Relaxed structures: HfZrTi2O8

In HfZrTi2O8, one Hf atom in 4 was replaced by Nb or Bi. All runs used one cell of 48 atoms, in which the atoms and the lattice relaxed.

Bi substituting for Hf in HfZrTi2O8 (Cmm2), 1 in 4, spin-polarized, relaxed in r2SCAN:
48
Lattice="-6.7031 -0.0001 -6.2429 -6.7011 -0.0003 6.2408 0.0012 6.7095 6.2418" pbc="T T T"
O -6.724 1.376 -3.306
O -5.418 3.328 -1.661
O -7.97 3.322 -1.627
Zr -10.149 0.032 0.046
Zr -3.35 0.033 0.046
Zr -6.673 3.354 0.024
O -10.104 2.091 0.064
O -3.346 2.092 0.061
O -6.69 5.433 0.067
O -6.688 1.286 0.18
O -8.735 0.007 1.63
O -8.049 3.334 1.63
Ti -9.984 3.418 1.605
Ti -3.282 3.417 1.608
Ti -6.763 6.701 1.57
O -11.391 0.009 1.7
O -4.683 0.006 1.669
O -2.022 0.009 1.655
O -5.379 3.33 1.675
O -6.723 5.321 2.915
O -10.056 4.667 3.023
O -3.326 4.664 3.027
Ti -10.055 0.083 3.079
Ti -3.417 0.08 3.082
O -6.724 1.334 3.074
O -10.029 2.016 3.064
O -3.354 2.015 3.061
Ti -6.654 3.311 3.08
O -7.968 3.398 4.614
O -5.417 3.393 4.581
O -11.366 6.7 4.578
O -8.88 6.685 4.618
Bi -6.735 6.688 4.636
O -4.567 6.689 4.591
O -2.076 6.697 4.609
Hf -10.022 3.374 4.661
Hf -3.321 3.369 4.662
O -6.689 1.257 6.296
Zr -6.672 3.327 6.266
O -10.102 4.629 6.333
O -3.339 4.628 6.331
O -6.689 5.402 6.437
O -8.048 3.354 7.87
O -5.378 3.356 7.915
Ti -6.763 6.699 7.865
Ti -6.652 3.365 9.322
O -6.723 5.364 9.298
Hf -6.734 6.689 10.892

Bi substituting for Hf in HfZrTi2O8 (Cmm2), 1 in 4, spin-polarized, relaxed in PBEsol:
48
Lattice="-6.6932 -0.0005 -6.2153 -6.6908 0.0002 6.2128 0.0013 6.6958 6.2144" pbc="T T T"
O -6.715 1.378 -3.3
O -5.407 3.319 -1.654
O -7.956 3.313 -1.62
Zr -10.142 0.03 0.046
Zr -3.346 0.031 0.047
Zr -6.658 3.347 0.021
O -10.092 2.086 0.068
O -3.336 2.087 0.065
O -6.679 5.42 0.069
O -6.677 1.287 0.184
O -8.725 0.007 1.619
O -8.033 3.326 1.622
Ti -9.968 3.404 1.599
Ti -3.276 3.403 1.602
Ti -6.757 6.689 1.56
O -11.376 0.008 1.699
O -4.676 0.006 1.66
O -2.021 0.009 1.651
O -5.369 3.322 1.666
O -6.713 5.304 2.893
O -10.013 2.016 3.046
O -3.349 2.014 3.043
O -10.04 4.661 3.008
O -3.32 4.659 3.013
Ti -10.039 0.077 3.064
Ti -3.413 0.074 3.068
O -6.715 1.33 3.058
Ti -6.647 3.31 3.064
Hf -10.006 3.37 4.643
O -7.954 3.392 4.593
O -5.407 3.388 4.56
Hf -3.315 3.365 4.643
O -11.352 6.686 4.557
O -8.874 6.671 4.6
Bi -6.726 6.673 4.618
O -4.557 6.675 4.574
O -2.074 6.683 4.59
Zr -6.657 3.324 6.235
O -6.677 1.257 6.27
O -10.09 4.623 6.306
O -3.329 4.622 6.304
O -6.678 5.387 6.414
O -8.031 3.348 7.834
Ti -6.757 6.689 7.835
O -5.367 3.352 7.879
Ti -6.645 3.357 9.278
O -6.713 5.354 9.254
Hf -6.726 6.675 10.845
